Orthorhombic La4Pt4SbP3 from first principles

This crystal was derived from LaPtAs (P63/mmc) by replacing 25% of the As by Sb in an ordered pattern, then replacing As by P.

Method
We optimised the atoms and lattice with plane-wave r2SCAN in our DFT code, keeping the symmetry. For comparison we relaxed it with the hybrid HSE06 (our DFT code), PBEsol (our DFT code) and the machine-learned potential MACE-MPA-0.

Computing times, on virtual CPUs of a shared AMD EPYC server
Method | k-points | One run
r2SCAN (our DFT code) | 7×7×7 | 3.5 min on 1 CPU
PBEsol (our DFT code) | 7×7×7 | 2.4 min on 1 CPU
r2SCAN+SOC (our DFT code) | 7×7×7 | 6.3 min on 4 CPUs
r2SCAN-L (VASP) | 7×7×7 | not given
HSEsol+SOC (our DFT code) | 4×4×4 | 8.4 min on 12 CPUs
HSE06 (our DFT code) | 7×7×7 | 94 s on 16 CPUs
MACE-MPA-0 | n/a | under 1 s on 1 CPU
One run is the wall time to compute the 12-atom cell from scratch, at fixed geometry with those k-points, plus any analysis of its bands, orbitals and charges, which differs between methods.

The formation energy's elemental references include orthorhombic P. HSE06 tends to make a metal's bands too wide and its moments too large, so a GGA is often nearer to measurement. The density of states is a broadened average over interpolated bands, and can be 20% or more from the value at the Fermi level itself.

Structure
The crystal is orthorhombic, Imm2 (No. 44), with a = 4.294 Å, b = 16.702 Å, c = 7.491 Å. Its sites are Sb 2b (1/2, 0, 0.164); P 2a (0, 0, 0.675), 4d (0, 0.2486, 0.332); La 4d (0, 0.3719, 0.007), 4d (0, 0.1316, 0.990); Pt 4d (0, 0.2514, 0.664), 2a (0, 0, 0.364), 2b (0, 1/2, 0.311).

Properties
Property | Method and value
Formation energy (eV/atom) | r2SCAN gives −1.481, HSE06 gives −1.531, PBEsol gives −1.333, MACE-MPA-0 gives −1.345
Volume per atom (Å³) | r2SCAN gives 22.39, HSE06 gives 22.13, PBEsol gives 21.67, MACE-MPA-0 gives 22.44
Bulk modulus (GPa) | MACE-MPA-0 gives 101
Density of states within 0.4 eV of E_F (states/eV per atom) | r2SCAN gives 0.38, HSE06 gives 0.29, PBEsol gives 0.44
Highest phonon at Γ (cm⁻¹) | r2SCAN gives 353, PBEsol gives 364, MACE-MPA-0 gives 324

It has no band gap in r2SCAN. It has none in HSE06 either.

Stability
At 0 K, r2SCAN finds a vibration that is very soft or unstable.